Tetragonal InBiSb2O8 from first principles

InBiSb2O8 was derived from BiVO4 (C2/c) by making a 1 + 1 superlattice of Bi and In (001) planes, then replacing V by Sb.

We optimised the atoms and lattice with plane-wave HSE06 in VASP, keeping the symmetry. We then ran mBJ (VASP) on the result. For comparison we relaxed it with r2SCAN (VASP) and the machine-learned potential CHGNet 0.3.0+D3(BJ).

Computing times, on virtual CPUs of a shared Intel Xeon server
Method | k-points | One run
HSE06 (VASP) | 3×3×3 | 8.1 min on 12 CPUs
r2SCAN (VASP) | 5×5×5 | 3.7 min on 1 CPU
mBJ (VASP) | 5×5×5 | 4.4 min on 1 CPU
M06-SX (VASP) | 3×3×3 | 3.9 min on 8 CPUs
CHGNet 0.3.0+D3(BJ) | n/a | under 1 s on 1 CPU
One run is the wall time to compute the 12-atom cell from scratch, at fixed geometry with those k-points, plus any analysis of its bands, orbitals and charges, which differs between methods. Semilocal runs correct the energies, forces and stresses of HSE06 (VASP) for a coarse k-mesh, and a single run's time leaves them out.

A machine-learned potential finds that this structure, once disturbed, distorts and gains at least 48 meV per atom. Spin-orbit coupling is left out of the properties listed below, though the crystal holds Bi and Sb. The HSE06 k-mesh is coarse, which can put its gap about 0.05 eV off.

Property | HSE06 | r2SCAN | CHGNet 0.3.0+D3(BJ) | mBJ
Band gap (eV) | 3.03 | 2.20 | n/a | 3.09
Formation energy (eV/atom) | −1.321 | −1.512 | n/a | n/a
Volume per atom (Å³) | 12.63 | 12.67 | 12.59 | n/a
Harmonic-mean electron mass (m_e) | 1.176 | 1.323 | n/a | 1.512
Harmonic-mean hole mass (m_e) | 1.71 | 1.96 | n/a | 2.05

In HSE06 the gap is indirect.

At 0 K, CHGNet 0.3.0+D3(BJ) finds it unstable, with imaginary vibration at the zone centre (down to 73i cm⁻¹).

data_InBiSb2O8
_symmetry_space_group_name_H-M 'I-4'
_symmetry_Int_Tables_number 82
_cell_length_a 5.195
_cell_length_b 5.195
_cell_length_c 11.231
_cell_angle_alpha 90
_cell_angle_beta 90
_cell_angle_gamma 90
loop_
_atom_site_label
_atom_site_fract_x
_atom_site_fract_y
_atom_site_fract_z
O1 0.3208 0.2498 0.3415
O2 0.2461 0.3062 0.0839
Sb1 0 0 0.5
Sb2 0.5 0 0.25
In1 0 0 0
Bi1 0 0.5 0.25

In has 8 O at 2.25 to 2.39 Å; Bi has 8 O at 2.35 to 2.48 Å; Sb has 4 O at 1.90 to 1.91 Å.